Relaxed structures: GeTe

Hydrostatic pressure was applied to GeTe. The atoms and the lattice relaxed at each pressure.

GeTe (R3m), relaxed in SCAN (GPAW):
{"group": "R3m", "cell": {"a": 4.169, "c": 10.518}, "sites": [["Ge", "3a", 0, 0, 0.9983], ["Te", "3a", 0, 0, 0.5227]]}

GeTe (R3m), relaxed in PBE (CP2K):
{"group": "R3m", "cell": {"a": 4.246, "c": 11.048}, "sites": [["Ge", "3a", 0, 0, 0.006], ["Te", "3a", 0, 0, 0.473]]}

GeTe (R3m), at 1 GPa, relaxed in AM05 (VASP):
{"group": "R3m", "cell": {"a": 4.147, "c": 10.384}, "sites": [["Ge", "3a", 0, 0, 0.0002], ["Te", "3a", 0, 0, 0.4788]]}

GeTe (R3m), at 1 GPa, relaxed in PBE (CP2K):
{"group": "R3m", "cell": {"a": 4.223, "c": 10.832}, "sites": [["Ge", "3a", 0, 0, 0.9959], ["Te", "3a", 0, 0, 0.5251]]}

GeTe (R3m), at 2 GPa, relaxed in AM05 (VASP):
{"group": "R3m", "cell": {"a": 4.126, "c": 10.28}, "sites": [["Ge", "3a", 0, 0, 0.999], ["Te", "3a", 0, 0, 0.48]]}

GeTe (R3m), at 2 GPa, relaxed in PBE (CP2K):
{"group": "R3m", "cell": {"a": 4.201, "c": 10.672}, "sites": [["Ge", "3a", 0, 0, 0.0027], ["Te", "3a", 0, 0, 0.4763]]}

GeTe (R3m), at 3 GPa, relaxed in AM05 (VASP):
{"group": "R3m", "cell": {"a": 4.106, "c": 10.197}, "sites": [["Ge", "3a", 0, 0, 0.9981], ["Te", "3a", 0, 0, 0.4809]]}

GeTe (R3m), at 3 GPa, relaxed in PBE (CP2K):
{"group": "R3m", "cell": {"a": 4.18, "c": 10.543}, "sites": [["Ge", "3a", 0, 0, 0.0014], ["Te", "3a", 0, 0, 0.4776]]}

GeTe (R3m), at 4 GPa, relaxed in r2SCAN (VASP):
{"group": "R3m", "cell": {"a": 4.112, "c": 10.387}, "sites": [["Ge", "3a", 0, 0, 0.002], ["Te", "3a", 0, 0, 0.477]]}

GeTe (R3m), at 4 GPa, relaxed in PBEsol (Quantum ESPRESSO):
{"group": "R3m", "cell": {"a": 4.082, "c": 10.114}, "sites": [["Ge", "3a", 0, 0, 0.9974], ["Te", "3a", 0, 0, 0.4816]]}

GeTe (R3m), at 4 GPa, relaxed in AM05 (VASP):
{"group": "R3m", "cell": {"a": 4.088, "c": 10.123}, "sites": [["Ge", "3a", 0, 0, 0.9973], ["Te", "3a", 0, 0, 0.4817]]}

GeTe (R3m), at 4 GPa, relaxed in SCAN (GPAW):
{"group": "R3m", "cell": {"a": 4.089, "c": 10.151}, "sites": [["Ge", "3a", 0, 0, 0.9978], ["Te", "3a", 0, 0, 0.4812]]}

GeTe (R3m), at 4 GPa, relaxed in PBE (CP2K):
{"group": "R3m", "cell": {"a": 4.161, "c": 10.437}, "sites": [["Ge", "3a", 0, 0, 0.9997], ["Te", "3a", 0, 0, 0.5213]]}
